Crystal record: W4C3 (I4/mmm)

The starting structure is that of Hf4N3 (I4/mmm), with Hf replaced by W and N replaced by C.

How was it computed?
The geometry is from r2SCAN (our DFT code, 500 eV cutoff) under symmetry constraints. Single-point runs followed with RPA@r2SCAN (VASP). Values from PBEsol (our DFT code) follow a separate relaxation.

Computing times, on virtual CPUs of a shared Intel Xeon server
Method | k-points | One run
r2SCAN (our DFT code) | 11×11×11 | 47 s on 1 CPU
PBEsol (our DFT code) | 11×11×11 | 43 s on 1 CPU
MS1 (VASP) | 11×11×11 | not given
r2SCAN+D3(BJ) (our DFT code) | 11×11×11 | 45 s on 1 CPU
HSE06 (our DFT code) | 9×9×9 | 87 s on 6 CPUs
RPA@r2SCAN (VASP) | n/a | not given
One run is the wall time to compute the 7-atom cell from scratch, at fixed geometry with those k-points, plus any analysis of its bands, orbitals and charges, which differs between methods. The RPA's time for a cell covers about twenty starts of its program, on the primitive cell and several k-meshes, which count as one run.

The formation energy's elemental references include diamond-cubic C. The RPA's numerical error is about 5 meV per atom in a crystal with a clear gap and 15 in one without, or at times three times that, so it doesn't resolve smaller differences. The density of states is a broadened average over interpolated bands, and can be 20% or more from the value at the Fermi level itself.

Where are the atoms?
The crystal is tetragonal (I4/mmm). Its primitive cell in extended XYZ format, in Å:
7
Lattice="-2.1594 2.1594 4.2355 2.1594 -2.1594 4.2355 2.1594 2.1594 -4.2355" pbc="T T T"
C 0 2.159 2.118
C 2.159 0 2.118
C 0 0 4.236
W 0 0 2.069
W 0 2.159 0
W 2.159 0 0
W 0 0 6.402

What does the calculation predict?
Property | Method and value
Formation energy (eV/atom) | r2SCAN gives 0.109, PBEsol gives 0.052, RPA@r2SCAN gives 0.096
Volume per atom (Å³) | r2SCAN gives 11.29, PBEsol gives 11.16
Bulk modulus (GPa) | PBEsol gives 366
Density of states at E_F (states/eV per atom) | r2SCAN gives 0.37, PBEsol gives 0.38

It has no band gap in r2SCAN, and the states at the Fermi level are mainly W d. It has none in HSE06 either.

What is known of its stability?
At 0 K, PBEsol finds an imaginary vibration in a supercell of 448 atoms, which may only come from too few k-points, though PBEsol in the program VASP finds no imaginary vibration at the zone centre. In r2SCAN it is unstable against its elements.